Relaxed structures: Hf5Si3

The amount of Nb in Hf5Si3 was varied, by putting it in place of one Hf atom (15-fold site) in cells of 32 and 16 atoms. In each cell the atoms and the lattice relaxed.

Nb substituting for Hf (15-fold site) in Hf5Si3 (P63/mcm), 5% Nb, relaxed in PBE (VASP):
{"group": "Amm2", "cell": {"a": 10.989, "b": 13.57, "c": 7.907}, "sites": [["Hf", "2b", 0.5, 0, 0.2532], ["Hf", "4c", 0.2509, 0, 0.7448], ["Hf", "4d", 0, 0.1256, 0.8745], ["Hf", "4e", 0.5, 0.126, 0.8733], ["Hf", "8f", 0.1245, 0.1673, 0.5006], ["Hf", "8f", 0.2486, 0.1248, 0.1245], ["Hf", "8f", 0.3746, 0.1666, 0.499], ["Nb", "2a", 0, 0, 0.267], ["Si", "2a", 0, 0, 0.6094], ["Si", "2b", 0.5, 0, 0.6086], ["Si", "4c", 0.2457, 0, 0.3905], ["Si", "4d", 0, 0.1925, 0.1965], ["Si", "4e", 0.5, 0.1953, 0.1944], ["Si", "8f", 0.2503, 0.1956, 0.8042]]}

Nb substituting for Hf (15-fold site) in Hf5Si3 (P63/mcm), 10% Nb, relaxed in PBE (VASP):
16
Lattice="0 0 5.4872 7.8179 -0.0623 0 3.8549 6.8016 0" pbc="T T T"
Hf 1.926 -0.011 1.372
Si 4.753 -0.036 1.372
Hf 6.799 1.703 1.372
Si 9.328 2.605 1.372
Si 5.403 4.121 1.372
Hf 10.72 5.065 1.372
Hf 3.882 2.245 2.745
Hf 7.787 4.5 2.745
Hf 5.858 -0.041 4.115
Hf 8.779 1.645 4.115
Si 6.267 2.624 4.115
Si 2.383 4.163 4.115
Nb 4.915 4.965 4.115
Si 6.876 6.757 4.115
Hf 3.882 2.245 5.485
Hf 7.787 4.5 5.485
